TiPtO4 (Cmmm)

TiPtO4 was modelled from SnPtO4 (P2/m) by replacing Sn by Ti, then rearranging the Ti and Pt atoms into a pattern of space group Imm2, then relaxing it anew from a structure of space group Cmmm.

Method
Structure relaxed by rev-vdW-DF2 in the program VASP. Relaxed separately: r2SCAN+D3(BJ) (VASP) and SCAN+rVV10 (VASP).

Computing times, on virtual CPUs of a shared Intel Xeon server
Method | k-points | One run
rev-vdW-DF2 (VASP) | 8×8×11 | 99 s on 1 CPU
r2SCAN+D3(BJ) (VASP) | 8×8×11 | 1.7 min on 2 CPUs
SCAN+rVV10 (VASP) | 8×8×11 | 2 min on 2 CPUs
HSE06+D3(BJ) (VASP) | 8×8×10 | 17 min on 16 CPUs
One run is the wall time to compute the 6-atom cell from scratch, at fixed geometry with those k-points, plus any analysis of its bands, orbitals and charges, which differs between methods. HSE06+D3(BJ) (VASP) takes its exact exchange from every second k-point along each axis.

Spin-orbit coupling is left out of the properties listed below, though the crystal holds Pt. Optical values are for the mean permittivity over polarisations, from direct transitions, broadened by 0.1 eV or more, and lack excitons, local fields and phonons. They have a k-mesh of their own, which can leave them a few per cent off. The onset of absorption is not the band gap. In tests on known crystals, it was typically 23% too low in PBEsol and 8% too low in r2SCAN. They have a k-mesh of their own (14×14×18), which can leave them a few per cent off. In tests on transparent crystals, the index at 589 nm was typically 11% too high in PBEsol and 6% too high in r2SCAN. SCAN+rVV10 is the meta-GGA SCAN with nonlocal correlation for dispersion forces. SCAN+rVV10 typically makes a semiconductor's gap 0.8 eV too narrow.

Properties
Band gap (eV): rev-vdW-DF2 gives 0.00, r2SCAN+D3(BJ) gives 0.11, SCAN+rVV10 gives 0.17
Formation energy (eV/atom): rev-vdW-DF2 gives −1.944, r2SCAN+D3(BJ) gives −2.001, SCAN+rVV10 gives −2.119
Volume per atom (Å³): rev-vdW-DF2 gives 10.82, r2SCAN+D3(BJ) gives 10.66, SCAN+rVV10 gives 10.59
Onset of strong absorption (10 per μm), in eV: r2SCAN+D3(BJ) gives 2.30
Reflectance at 589 nm (%): rev-vdW-DF2 gives 34.3, r2SCAN+D3(BJ) gives 30.3

It has no band gap in rev-vdW-DF2, and the states at the Fermi level are mainly Pt d, O p and Ti d.

Stability
At 0 K, rev-vdW-DF2 in the program Quantum ESPRESSO finds no imaginary vibration at the zone centre.

Structure
data_TiPtO4
_symmetry_space_group_name_H-M 'Cmmm'
_symmetry_Int_Tables_number 65
_cell_length_a 6.46
_cell_length_b 6.514
_cell_length_c 3.086
_cell_angle_alpha 90
_cell_angle_beta 90
_cell_angle_gamma 90
loop_
_atom_site_label
_atom_site_fract_x
_atom_site_fract_y
_atom_site_fract_z
O1 0.31 0 0
O2 0 0.197 0.5
Ti1 0 0.5 0.5
Pt1 0 0 0